Relaxed structures: TiFeCoPt

In TiFeCoPt, every Pt atom was replaced by Ni or Cu. Each began in the structure of TiFeCoPt, and the atoms and the lattice relaxed within its symmetry.

TiFeCoNi (P4mm), held on the lattice of TiFeCoPt, spin-polarized, relaxed in PBE (VASP):
{"group": "P4mm", "cell": {"a": 3.136, "c": 5.539}, "sites": [["Co", "1b", 0.5, 0.5, 0.7632], ["Fe", "1a", 0, 0, 0.976], ["Ni", "1a", 0, 0, 0.4992], ["Ti", "1b", 0.5, 0.5, 0.2617]]}
